Crystal record: Zn2OSe (P4/nmm)

This crystal was modelled from Ca2OSe (P4/nmm) by replacing Ca by Zn.

We optimised the atoms and lattice with plane-wave r2SCAN in VASP, keeping the symmetry. We then ran the hybrid HSE06 (VASP) on the result. For comparison we relaxed it with PBEsol (GPAW) and the machine-learned potential SevenNet-l3i5.

Computing times, on virtual CPUs of a shared AMD EPYC server
Method | k-points | One run
r2SCAN (VASP) | 9×9×5 | not given
r2SCAN (GPAW) | 9×9×5 | 5.9 min on 4 CPUs
PBEsol (GPAW) | 9×9×5 | 3.3 min on 2 CPUs
TPSS (VASP) | 9×9×5 | not given
MS1 (VASP) | 9×9×5 | not given
HSE06 (VASP) | 5×5×3 | not given
HSE03 (VASP) | 5×5×3 | not given
SevenNet-l3i5 | n/a | under 1 s on 1 CPU
One run is the wall time to compute the 8-atom cell from scratch, at fixed geometry with those k-points, plus any analysis of its bands, orbitals and charges, which differs between methods.

A machine-learned potential finds that this structure, once disturbed, distorts and gains at least 155 meV per atom.

The crystal is tetragonal (P4/nmm). Its primitive cell in extended XYZ format, in Å:
8
Lattice="3.8772 0 0 0 3.8772 0 0 0 7.8973" pbc="T T T"
O 1.939 0 0.662
O 0 1.939 7.235
Zn 0 0 0
Zn 1.939 1.939 0
Zn 1.939 0 2.754
Zn 0 1.939 5.144
Se 1.939 0 5.245
Se 0 1.939 2.652

Property | Method and value
Band gap (eV) | r2SCAN gives 0.73, HSE06 gives 1.21, PBEsol gives 0.13
Formation energy (eV/atom) | r2SCAN gives −0.998, PBEsol gives −0.839, SevenNet-l3i5 gives −0.792
Volume per atom (Å³) | r2SCAN gives 14.84, PBEsol gives 14.58, SevenNet-l3i5 gives 15.37

In r2SCAN the gap is indirect; the valence edge is mainly Se p.

At 0 K, SevenNet-l3i5 finds it unstable, with imaginary vibration at the zone centre (down to 95i cm⁻¹).